Relaxed structures: NbAs2

The crystal structure of NbAs2 was changed from C2/m to pyrite or C2. The composition was held, and the atoms and the lattice relaxed within each structure's symmetry.

NbAs2 (Pa-3), unstable to distortion according to a learned potential, relaxed in PBEsol (GPAW):
{"group": "Pa-3", "cell": {"a": 6.292}, "sites": [["As", "8c", 0.1167, 0.6167, 0.8833], ["Nb", "4a", 0, 0, 0]]}
